Trigonal SnGe3S7Se from first principles

This crystal was built from Sn4S7Se (P3m1; itself made from SnS2 by substitution) by replacing 75% of the Sn by Ge in an ordered pattern.

We optimised the atoms and lattice with plane-wave PBE+D3(BJ) in GPAW, keeping the symmetry. We then ran the hybrid HSE06 (VASP) on the result.

Computing times, on virtual CPUs of a shared server
Method | k-points | One run
PBE+D3(BJ) (GPAW) | 8×8×1 | 1.8 min on 2 CPUs
HSE06 (VASP) | 5×5×1 | not given
One run is the wall time to compute the 12-atom cell from scratch, at fixed geometry with those k-points, plus any analysis of its bands, orbitals and charges, which differs between methods.

The HSE06 k-mesh misses a band edge, which was reached by a step of 0.14 eV along the PBE+D3(BJ) bands. The formation energy's elemental references include the S8 molecule.

data_SnGe3S7Se
_symmetry_space_group_name_H-M 'P3m1'
_symmetry_Int_Tables_number 156
_cell_length_a 3.502
_cell_length_b 3.502
_cell_length_c 23.097
_cell_angle_alpha 90
_cell_angle_beta 90
_cell_angle_gamma 120
loop_
_atom_site_label
_atom_site_fract_x
_atom_site_fract_y
_atom_site_fract_z
S1 0.3333 0.6667 0.0649
S2 0.6667 0.3333 0.1902
S3 0.6667 0.3333 0.4434
S4 0.3333 0.6667 0.5623
S5 0.6667 0.3333 0.6872
S6 0.3333 0.6667 0.806
S7 0.6667 0.3333 0.9321
Se1 0.3333 0.6667 0.3159
Sn1 0 0 0.9985
Ge1 0 0 0.2499
Ge2 0 0 0.503
Ge3 0 0 0.7466

Property | Method and value
Band gap (eV) | PBE+D3(BJ) gives 0.07, HSE06 gives 0.72
Formation energy (eV/atom) | PBE+D3(BJ) gives −0.369
Volume per atom (Å³) | PBE+D3(BJ) gives 20.44

mBJ in the program VASP has no result, as it failed a test of convergence.

At 0 K, the machine-learned potential PET-OMAD-S+D3(BJ) finds no imaginary vibration in a supercell of 48 atoms. Its PBE+D3(BJ) energy of mixing from Sn4S7Se and Ge4S7Se in the P3m1 structure is +18 meV/atom.